Relaxed structures: In2GaAs3

In In2GaAs3, every In atom was replaced by Al or Sb. Each began in the structure of In2GaAs3, and the atoms and the lattice relaxed within its symmetry.

Sb2GaAs3 (Imm2), held on the lattice of In2GaAs3, relaxed in PBEsol (VASP):
{"group": "Imm2", "cell": {"a": 4.201, "b": 12.611, "c": 5.955}, "sites": [["As", "2b", 0, 0.5, 0.9024], ["As", "4d", 0, 0.1813, 0.0404], ["Ga", "2a", 0, 0, 0.1997], ["Sb", "4d", 0, 0.3755, 0.2836]]}
